Relaxed structures: CaBi2HfO6

In CaBi2HfO6, one Bi atom in 6 (site 2 of 2) was replaced by Ge, Sb or Hg. All runs used one cell of 30 atoms, in which the atoms and the lattice relaxed.

Ge substituting for Bi (site 2 of 2) in CaBi2HfO6 (R3), 1 in 6, spin-polarized, relaxed in r2SCAN (VASP):
30
Lattice="-2.9456 5.1019 0 2.9456 5.1019 0 0 0 -14.7686" pbc="T T T"
Ca 0 0 -14.643
O 0.689 2.02 -13.877
O -1.54 3.495 -13.877
O 0.852 4.688 -13.877
Bi 0 6.802 -13.039
Hf 0 3.401 -12.316
O -0.631 5.142 -11.494
O 1.754 7.086 -11.494
O -1.123 8.179 -11.494
Ge 0 0 -10.244
Ca 0 6.802 -9.929
O 1.459 5.232 -9.047
O -2.089 6.324 -9.047
O 0.63 8.851 -9.047
Bi 0 3.401 -8.202
Hf 0 0 -7.445
O -0.502 1.771 -6.638
O 1.663 3.782 -6.638
O -1.161 4.652 -6.638
Bi 0 6.802 -5.604
Ca 0 3.401 -4.933
O 0.628 5.383 -4.033
O -1.543 6.968 -4.033
O 0.915 8.056 -4.033
Bi 0 0 -3.135
Hf 0 6.802 -2.504
O -1.286 5.512 -1.629
O 1.761 6.333 -1.629
O -0.474 8.562 -1.629
Bi 0 3.401 -0.679

Ge substituting for Bi (site 2 of 2) in CaBi2HfO6 (R3), 1 in 6, spin-polarized, relaxed in PBEsol (Quantum ESPRESSO):
30
Lattice="-2.9126 5.0448 0 2.9126 5.0448 0 0 0 -14.6236" pbc="T T T"
Ca 0 0 -14.498
O 0.72 1.993 -13.715
O -1.546 3.425 -13.715
O 0.826 4.671 -13.715
Bi 0 6.726 -12.941
Hf 0 3.363 -12.174
O -0.747 5.052 -11.33
O 1.823 6.917 -11.33
O -1.077 8.21 -11.33
Ge 0 0 -10.26
Ca 0 6.726 -9.826
O 1.417 5.149 -8.966
O -2.075 6.288 -8.966
O 0.658 8.742 -8.966
Bi 0 3.363 -8.196
Hf 0 0 -7.398
O -0.573 1.738 -6.559
O 1.693 3.679 -6.559
O -1.121 4.672 -6.559
Bi 0 6.726 -5.618
Ca 0 3.363 -4.909
O 0.656 5.308 -3.976
O -1.557 6.867 -3.976
O 0.9 8.004 -3.976
Bi 0 0 -3.154
Hf 0 6.726 -2.476
O -1.231 5.399 -1.574
O 1.765 6.324 -1.574
O -0.534 8.456 -1.574
Bi 0 3.363 -0.734

Ge substituting for Bi (site 2 of 2) in CaBi2HfO6 (R3), 1 in 6, spin-polarized, relaxed in HSE06 (VASP):
30
Lattice="-2.9599 5.1267 0 2.9599 5.1267 0 0 0 -15.158" pbc="T T T"
Ca 0 0 -15.076
O 0.616 2.008 -14.263
O -1.529 3.589 -14.263
O 0.913 4.656 -14.263
Bi 0 6.836 -13.317
Hf 0 3.418 -12.685
O -0.494 5.193 -11.866
O 1.669 7.229 -11.866
O -1.175 8.085 -11.866
Ge 0 0 -10.365
Ca 0 6.836 -10.233
O 1.484 5.329 -9.258
O -2.047 6.303 -9.258
O 0.563 8.874 -9.258
Bi 0 3.418 -8.294
Hf 0 0 -7.629
O -0.409 1.789 -6.832
O 1.615 3.878 -6.832
O -1.206 4.586 -6.832
Bi 0 6.836 -5.646
Ca 0 3.418 -5.05
O 0.575 5.405 -4.156
O -1.526 7.053 -4.156
O 0.951 8.049 -4.156
Bi 0 0 -3.151
Hf 0 6.836 -2.596
O -1.337 5.602 -1.735
O 1.737 6.294 -1.735
O -0.4 8.611 -1.735
Bi 0 3.418 -0.597

Sb substituting for Bi (site 2 of 2) in CaBi2HfO6 (R3), 1 in 6, relaxed in r2SCAN (VASP):
30
Lattice="-2.9654 5.1362 0 2.9654 5.1362 0 0 0 -14.8496" pbc="T T T"
Ca 0 0 -14.785
O 0.644 2.013 -13.959
O -1.544 3.571 -13.959
O 0.899 4.688 -13.959
Bi 0 6.848 -13.071
Hf 0 3.424 -12.415
O -0.45 5.191 -11.547
O 1.66 7.287 -11.547
O -1.21 8.067 -11.547
Sb 0 0 -10.472
Ca 0 6.848 -9.921
O 1.461 5.293 -9.051
O -2.078 6.361 -9.051
O 0.617 8.892 -9.051
Bi 0 3.424 -8.178
Hf 0 0 -7.478
O -0.478 1.781 -6.658
O 1.662 3.832 -6.658
O -1.184 4.66 -6.658
Bi 0 6.848 -5.622
Ca 0 3.424 -4.937
O 0.625 5.427 -4.067
O -1.544 7.018 -4.067
O 0.919 8.1 -4.067
Bi 0 0 -3.164
Hf 0 6.848 -2.532
O -1.301 5.557 -1.673
O 1.768 6.367 -1.673
O -0.468 8.62 -1.673
Bi 0 3.424 -0.665

Sb substituting for Bi (site 2 of 2) in CaBi2HfO6 (R3), 1 in 6, relaxed in PBEsol (Quantum ESPRESSO):
30
Lattice="-2.9341 5.082 0 2.9341 5.082 0 0 0 -14.6978" pbc="T T T"
Ca 0 0 -14.638
O 0.679 1.983 -13.796
O -1.556 3.502 -13.796
O 0.877 4.679 -13.796
Bi 0 6.776 -12.983
Hf 0 3.388 -12.276
O -0.54 5.122 -11.392
O 1.703 7.135 -11.392
O -1.162 8.071 -11.392
Sb 0 0 -10.453
Ca 0 6.776 -9.817
O 1.415 5.2 -8.956
O -2.072 6.339 -8.956
O 0.658 8.789 -8.956
Bi 0 3.388 -8.162
Hf 0 0 -7.409
O -0.552 1.75 -6.568
O 1.694 3.729 -6.568
O -1.142 4.685 -6.568
Bi 0 6.776 -5.63
Ca 0 3.388 -4.902
O 0.66 5.358 -4.011
O -1.558 6.913 -4.011
O 0.897 8.057 -4.011
Bi 0 0 -3.184
Hf 0 6.776 -2.501
O -1.24 5.439 -1.623
O 1.778 6.37 -1.623
O -0.538 8.518 -1.623
Bi 0 3.388 -0.719

Sb substituting for Bi (site 2 of 2) in CaBi2HfO6 (R3), 1 in 6, relaxed in HSE06 (VASP):
30
Lattice="-2.9699 5.1441 0 2.9699 5.1441 0 0 0 -15.1153" pbc="T T T"
Ca 0 0 -15.065
O 0.598 2.008 -14.218
O -1.53 3.622 -14.218
O 0.932 4.658 -14.218
Bi 0 6.859 -13.253
Hf 0 3.429 -12.663
O -0.389 5.211 -11.801
O 1.622 7.346 -11.801
O -1.233 8.02 -11.801
Sb 0 0 -10.583
Ca 0 6.859 -10.121
O 1.474 5.35 -9.206
O -2.043 6.336 -9.206
O 0.569 8.889 -9.206
Bi 0 3.429 -8.241
Hf 0 0 -7.626
O -0.418 1.79 -6.798
O 1.629 3.887 -6.798
O -1.211 4.611 -6.798
Bi 0 6.859 -5.644
Ca 0 3.429 -5.023
O 0.585 5.43 -4.144
O -1.53 7.067 -4.144
O 0.945 8.08 -4.144
Bi 0 0 -3.162
Hf 0 6.859 -2.595
O -1.335 5.608 -1.738
O 1.75 6.328 -1.738
O -0.415 8.64 -1.738
Bi 0 3.429 -0.605

Hg substituting for Bi (site 2 of 2) in CaBi2HfO6 (R3), 1 in 6, spin-polarized, relaxed in r2SCAN (VASP):
30
Lattice="-2.9158 5.0504 0 2.9158 5.0504 0 0 0 -14.9169" pbc="T T T"
Ca 0 0 -14.898
O 0.672 1.974 -13.991
O -1.542 3.482 -13.991
O 0.87 4.645 -13.991
Bi 0 6.734 -13.247
Hf 0 3.367 -12.489
O -0.674 5.106 -11.647
O 1.747 6.964 -11.647
O -1.073 8.131 -11.647
Hg 0 0 -10.977
Ca 0 6.734 -9.978
O 0.83 1.445 -8.955
O -2.079 3.609 -8.955
O 1.25 5.046 -8.955
Bi 0 3.367 -8.154
Hf 0 0 -7.627
O -0.561 1.712 -6.606
O 1.714 3.709 -6.606
O -1.153 4.68 -6.606
Bi 0 6.734 -5.713
Ca 0 3.367 -4.948
O 0.671 5.33 -4.038
O -1.551 6.854 -4.038
O 0.88 8.017 -4.038
Bi 0 0 -3.248
Hf 0 6.734 -2.547
O -1.215 5.391 -1.631
O 1.77 6.353 -1.631
O -0.555 8.457 -1.631
Bi 0 3.367 -0.74

Hg substituting for Bi (site 2 of 2) in CaBi2HfO6 (R3), 1 in 6, spin-polarized, relaxed in PBEsol (Quantum ESPRESSO):
30
Lattice="-2.8997 5.0224 0 2.8997 5.0224 0 0 0 -14.8521" pbc="T T T"
Ca 0 0 -14.829
O 0.672 1.952 -13.924
O -1.545 3.464 -13.924
O 0.873 4.629 -13.924
Bi 0 6.697 -13.198
Hf 0 3.348 -12.425
O -0.687 5.075 -11.579
O 1.748 6.913 -11.579
O -1.061 8.102 -11.579
Hg 0 0 -10.935
Ca 0 6.697 -9.951
O 1.241 5.028 -8.925
O -2.065 6.456 -8.925
O 0.824 8.605 -8.925
Bi 0 3.348 -8.131
Hf 0 0 -7.604
O -0.574 1.702 -6.573
O 1.713 3.674 -6.573
O -1.139 4.669 -6.573
Bi 0 6.697 -5.712
Ca 0 3.348 -4.929
O 0.672 5.289 -4.019
O -1.555 6.818 -4.019
O 0.883 7.982 -4.019
Bi 0 0 -3.246
Hf 0 6.697 -2.533
O -1.198 5.346 -1.614
O 1.768 6.334 -1.614
O -0.57 8.409 -1.614
Bi 0 3.348 -0.755
